Crystal record: LaSc2N (R-3m)

LaSc2N was derived from YSc2N (R-3m) by replacing Y by La.

How was it computed?
PBEsol: plane-wave DFT (our DFT code), gave the structure
HSE06: hybrid DFT (our DFT code), relaxed for itself

Computing times, on virtual CPUs of a shared AMD EPYC server
Method | k-points | One run
PBEsol (our DFT code) | 13×13×13 | 47 s on 1 CPU
r2SCAN (our DFT code) | 13×13×13 | 82 s on 1 CPU
MS-PBEl (VASP) | 13×13×13 | not given
HSE06 (our DFT code) | 11×11×11 | 62 s on 8 CPUs
One run is the wall time to compute the 4-atom cell from scratch, at fixed geometry with those k-points, plus any analysis of its bands, orbitals and charges, which differs between methods.

The plasma energy is the unscreened one, from the bands' slopes on the Fermi surface, which was sampled on a fine grid of its own, and not on the k-mesh. It is not the plasmon's energy, which is shifted by transitions between bands. Among metals that have been measured, Drude fits to optical data mostly come within 10% of such values for simple and noble metals. They are up to about 40% lower for transition metals and their compounds, and lower still for strongly correlated ones. The mean over directions is a root mean square, and can be far from the value in any one direction: here the values in the basal plane and along c differ by a factor of up to 2.3. The product ρλ of resistivity and mean free path follows from the Fermi surface alone, which was sampled on a fine grid of its own, and not on the k-mesh. It assumes one mean free path λ for all electrons, and gives neither ρ nor λ by itself. The smaller it is, the less resistivity a thin film's or wire's surfaces add. As a guide to real films it is rough: among metals that have been measured, fits to resistivity against thickness match it for some, and are larger for most, at times tenfold. The mean over directions is a harmonic one, and can be far from the value in any one direction: here the values in the basal plane and along c differ by a factor of up to 3.7. HSE06 tends to make a metal's bands too wide and its moments too large, so a GGA is often nearer to measurement.

Where are the atoms?
The crystal is trigonal (R-3m). Its primitive cell in extended XYZ format, in Å:
4
Lattice="1.6197 2.8054 0 -1.6197 2.8054 0 0 -1.8702 8.7649" pbc="T T T"
N 0 1.87 4.382
Sc 0 0 5.584
Sc 0 3.74 3.181
La 0 0 0

What is known of its stability?
At 0 K, PBEsol finds an imaginary vibration in a supercell of 500 atoms, which may only come from too few k-points, though HSE06 finds no imaginary vibration at the zone centre.

What does the calculation predict?
Method | Formation energy (eV/atom) | Volume per atom (Å³) | Drude plasma energy (mean over directions), in eV | Resistivity times mean free path, ρλ (mean over directions), in 10⁻¹⁶ Ω m²
PBEsol | −0.948 | 19.91 | 4.43 | 9.5
HSE06 | −0.903 | 20.74 | n/a | n/a

It has no band gap in PBEsol, and the states at the Fermi level are mainly Sc d and La d. It has none in HSE06 either.